Relaxed structures: VCrB2

The V and Cr atoms of VCrB2 were arranged in different patterns on the sites that they share. All patterns used one cell of 16 atoms with 8 of these sites, and the atoms and the lattice relaxed.

VCrB2 (C2/m), relaxed in r2SCAN (VASP):
{"group": "C2/m", "cell": {"a": 7.901, "b": 2.97, "c": 5.858, "beta": 90.11}, "sites": [["B", "4i", 0.0626, 0.5, 0.3734], ["B", "4i", 0.0648, 0.5, 0.8772], ["Cr", "4i", 0.1458, 0, 0.1246], ["V", "4i", 0.1486, 0, 0.6273]]}

VCrB2 (C2/m), relaxed in PBEsol (VASP):
{"group": "C2/m", "cell": {"a": 7.875, "b": 2.955, "c": 5.834, "beta": 90.11}, "sites": [["B", "4i", 0.0627, 0.5, 0.3731], ["B", "4i", 0.0654, 0.5, 0.8774], ["Cr", "4i", 0.1455, 0, 0.1246], ["V", "4i", 0.1485, 0, 0.6272]]}

VCrB2 (P-1), relaxed in PBEsol (VASP):
{"group": "P-1", "cell": {"a": 4.202, "b": 5.916, "c": 6.54, "alpha": 63.14, "beta": 80.85, "gamma": 69.4}, "sites": [["B", "2i", 0.3686, 0.4688, 0.6248], ["B", "2i", 0.3687, 0.7216, 0.1256], ["B", "2i", 0.3747, 0.9701, 0.6251], ["B", "2i", 0.3755, 0.2179, 0.1238], ["Cr", "2i", 0.2109, 0.1371, 0.8721], ["Cr", "2i", 0.2132, 0.384, 0.3763], ["V", "2i", 0.1999, 0.8868, 0.3741], ["V", "2i", 0.2024, 0.636, 0.8768]]}

VCrB2 (Pm), relaxed in r2SCAN (VASP):
{"group": "Pm", "cell": {"a": 2.972, "b": 2.928, "c": 4.218, "beta": 110.62}, "sites": [["B", "1a", 0.5641, 0, 0.1284], ["B", "1b", 0.4373, 0.5, 0.8744], ["Cr", "1a", 0.8548, 0, 0.7095], ["V", "1b", 0.149, 0.5, 0.2981]]}

VCrB2 (Pm), relaxed in PBEsol (VASP):
{"group": "Pm", "cell": {"a": 2.959, "b": 2.915, "c": 4.204, "beta": 110.59}, "sites": [["B", "1a", 0.5644, 0, 0.1289], ["B", "1b", 0.437, 0.5, 0.8739], ["Cr", "1a", 0.855, 0, 0.7099], ["V", "1b", 0.1488, 0.5, 0.2977]]}

VCrB2 (Cm), relaxed in PBEsol (VASP):
{"group": "Cm", "cell": {"a": 5.915, "b": 11.667, "c": 4.204, "beta": 110.61}, "sites": [["B", "2a", 0.3398, 0, 0.122], ["B", "2a", 0.3448, 0.5, 0.1237], ["B", "4b", 0.2764, 0.1262, 0.8655], ["B", "4b", 0.2814, 0.374, 0.8732], ["B", "4b", 0.3436, 0.2496, 0.1281], ["Cr", "4b", 0.1335, 0.1247, 0.2863], ["Cr", "4b", 0.4879, 0.2493, 0.7066], ["V", "2a", 0.4863, 0, 0.702], ["V", "2a", 0.4868, 0.5, 0.6989], ["V", "4b", 0.1354, 0.3737, 0.296]]}
